Relaxed structures: CoSi

In CoSi, one Co atom in 16 was replaced by Al, Pd or Au. All runs used one cell of 32 atoms, in which the atoms and the lattice relaxed.

Al substituting for Co in CoSi (Pm-3m), 1 in 16, spin-polarized, relaxed in r2SCAN (our DFT code):
{"group": "Fm-3m", "cell": {"a": 11.114}, "sites": [["Al", "4a", 0, 0, 0], ["Co", "4b", 0, 0, 0.5], ["Co", "8c", 0.25, 0.25, 0.25], ["Co", "24d", 0, 0.25, 0.25], ["Co", "24e", 0, 0, 0.2429], ["Si", "32f", 0.1224, 0.1224, 0.3776], ["Si", "32f", 0.1297, 0.1297, 0.1297]]}

Al substituting for Co in CoSi (Pm-3m), 1 in 16, spin-polarized, relaxed in PBEsol (our DFT code):
{"group": "Fm-3m", "cell": {"a": 11.076}, "sites": [["Al", "4a", 0, 0, 0], ["Co", "4b", 0, 0, 0.5], ["Co", "8c", 0.25, 0.25, 0.25], ["Co", "24d", 0, 0.25, 0.25], ["Co", "24e", 0, 0, 0.2417], ["Si", "32f", 0.1236, 0.1236, 0.3764], ["Si", "32f", 0.1307, 0.1307, 0.1307]]}

Al substituting for Co in CoSi (Pm-3m), 1 in 16, spin-polarized, relaxed in N12 (VASP) (doubtful):
{"group": "Fm-3m", "cell": {"a": 11.182}, "sites": [["Al", "4a", 0, 0, 0], ["Co", "4b", 0, 0, 0.5], ["Co", "8c", 0.25, 0.25, 0.25], ["Co", "24d", 0, 0.25, 0.25], ["Co", "24e", 0, 0, 0.2394], ["Si", "32f", 0.1232, 0.1232, 0.3768], ["Si", "32f", 0.131, 0.131, 0.131]]}

Al substituting for Co in CoSi (Pm-3m), 1 in 16, spin-polarized, relaxed in r2SCAN+rVV10 (our DFT code):
{"group": "Fm-3m", "cell": {"a": 11.091}, "sites": [["Al", "4a", 0, 0, 0], ["Co", "4b", 0, 0, 0.5], ["Co", "8c", 0.25, 0.25, 0.25], ["Co", "24d", 0, 0.25, 0.25], ["Co", "24e", 0, 0, 0.2429], ["Si", "32f", 0.1225, 0.1225, 0.3775], ["Si", "32f", 0.1297, 0.1297, 0.1297]]}

Pd substituting for Co in CoSi (Pm-3m), 1 in 16, spin-polarized, relaxed in r2SCAN (our DFT code):
{"group": "Fm-3m", "cell": {"a": 11.123}, "sites": [["Co", "4b", 0, 0, 0.5], ["Co", "8c", 0.25, 0.25, 0.25], ["Co", "24d", 0, 0.25, 0.25], ["Co", "24e", 0, 0, 0.2541], ["Pd", "4a", 0, 0, 0], ["Si", "32f", 0.1238, 0.1238, 0.3762], ["Si", "32f", 0.1283, 0.1283, 0.1283]]}

Pd substituting for Co in CoSi (Pm-3m), 1 in 16, spin-polarized, relaxed in PBEsol (our DFT code):
{"group": "Fm-3m", "cell": {"a": 11.088}, "sites": [["Co", "4b", 0, 0, 0.5], ["Co", "8c", 0.25, 0.25, 0.25], ["Co", "24d", 0, 0.25, 0.25], ["Co", "24e", 0, 0, 0.2531], ["Pd", "4a", 0, 0, 0], ["Si", "32f", 0.1243, 0.1243, 0.3757], ["Si", "32f", 0.1292, 0.1292, 0.1292]]}

Pd substituting for Co in CoSi (Pm-3m), 1 in 16, spin-polarized, relaxed in N12 (VASP):
{"group": "Fm-3m", "cell": {"a": 11.198}, "sites": [["Co", "4b", 0, 0, 0.5], ["Co", "8c", 0.25, 0.25, 0.25], ["Co", "24d", 0, 0.25, 0.25], ["Co", "24e", 0, 0, 0.2543], ["Pd", "4a", 0, 0, 0], ["Si", "32f", 0.1242, 0.1242, 0.3758], ["Si", "32f", 0.1292, 0.1292, 0.1292]]}

Pd substituting for Co in CoSi (Pm-3m), 1 in 16, spin-polarized, relaxed in r2SCAN+rVV10 (our DFT code):
{"group": "Fm-3m", "cell": {"a": 11.099}, "sites": [["Co", "4b", 0, 0, 0.5], ["Co", "8c", 0.25, 0.25, 0.25], ["Co", "24d", 0, 0.25, 0.25], ["Co", "24e", 0, 0, 0.254], ["Pd", "4a", 0, 0, 0], ["Si", "32f", 0.1238, 0.1238, 0.3762], ["Si", "32f", 0.1283, 0.1283, 0.1283]]}

Au substituting for Co in CoSi (Pm-3m), 1 in 16, spin-polarized, relaxed in r2SCAN (our DFT code):
{"group": "Fm-3m", "cell": {"a": 11.175}, "sites": [["Au", "4a", 0, 0, 0], ["Co", "4b", 0, 0, 0.5], ["Co", "8c", 0.25, 0.25, 0.25], ["Co", "24d", 0, 0.25, 0.25], ["Co", "24e", 0, 0, 0.2545], ["Si", "32f", 0.1233, 0.1233, 0.3767], ["Si", "32f", 0.1306, 0.1306, 0.1306]]}

Au substituting for Co in CoSi (Pm-3m), 1 in 16, spin-polarized, relaxed in PBEsol (our DFT code):
{"group": "Fm-3m", "cell": {"a": 11.134}, "sites": [["Au", "4a", 0, 0, 0], ["Co", "4b", 0, 0, 0.5], ["Co", "8c", 0.25, 0.25, 0.25], ["Co", "24d", 0, 0.25, 0.25], ["Co", "24e", 0, 0, 0.2541], ["Si", "32f", 0.124, 0.124, 0.376], ["Si", "32f", 0.1315, 0.1315, 0.1315]]}

Au substituting for Co in CoSi (Pm-3m), 1 in 16, spin-polarized, relaxed in N12 (VASP):
{"group": "Fm-3m", "cell": {"a": 11.237}, "sites": [["Au", "4a", 0, 0, 0], ["Co", "4b", 0, 0, 0.5], ["Co", "8c", 0.25, 0.25, 0.25], ["Co", "24d", 0, 0.25, 0.25], ["Co", "24e", 0, 0, 0.2555], ["Si", "32f", 0.1238, 0.1238, 0.3762], ["Si", "32f", 0.1316, 0.1316, 0.1316]]}

Au substituting for Co in CoSi (Pm-3m), 1 in 16, spin-polarized, relaxed in r2SCAN+rVV10 (our DFT code):
{"group": "Fm-3m", "cell": {"a": 11.151}, "sites": [["Au", "4a", 0, 0, 0], ["Co", "4b", 0, 0, 0.5], ["Co", "8c", 0.25, 0.25, 0.25], ["Co", "24d", 0, 0.25, 0.25], ["Co", "24e", 0, 0, 0.2544], ["Si", "32f", 0.1233, 0.1233, 0.3767], ["Si", "32f", 0.1306, 0.1306, 0.1306]]}
